Computed properties of Mg3TaTi2Os6 (Cmmm)

Mg3TaTi2Os6 was derived from MgTaRu2 (P4/mmm) by replacing Ru by Os, then replacing 66.7% of the Ta by Ti in an ordered pattern.

The geometry is from r2SCAN (500 eV cutoff) under symmetry constraints. Values from PBEsol and the machine-learned potential PET-MAD-S 1.6 follow a separate relaxation.

Computing times, on virtual CPUs of a shared AMD EPYC server
Method | k-points | One run
r2SCAN | 7×5×7 | 90 s on 1 CPU
PBEsol | 7×5×7 | 63 s on 1 CPU
PET-MAD-S 1.6 | n/a | under 1 s on 1 CPU
One run is the wall time to compute the 12-atom cell from scratch, at fixed geometry with those k-points, plus any analysis of its bands, orbitals and charges, which differs between methods.

The density of states is a broadened average over interpolated bands, and can be 20% or more from the value at the Fermi level itself.

The crystal is orthorhombic, Cmmm (No. 65), with a = 4.403 Å, b = 13.205 Å, c = 6.205 Å. Its sites are Mg 4i (0, 0.1663, 0), 2b (0, 1/2, 0); Os 8n (0, 0.3322, 0.260), 4k (0, 0, 0.259); Ti 4j (0, 0.1678, 1/2); Ta 2c (0, 1/2, 1/2).

At 0 K, PBEsol finds no imaginary vibration at the zone centre. Its r2SCAN energy of mixing from MgTaOs2 and MgTiOs2 in the P4/mmm structure is −3 meV/atom.

Property | r2SCAN | PBEsol | PET-MAD-S 1.6
Formation energy (eV/atom) | −0.184 | −0.092 | −0.252
Volume per atom (Å³) | 15.03 | 14.86 | 15.12
Bulk modulus (GPa) | 196 | 195 | 164
Density of states within 0.4 eV of E_F (states/eV per atom) | 0.80 | 0.84 | n/a
Shear modulus (GPa) | 95 | 93 | 81
Debye temperature from elasticity (K) | 353 | 350 | 326

It has no band gap in r2SCAN, and the states at the Fermi level are mainly Os d.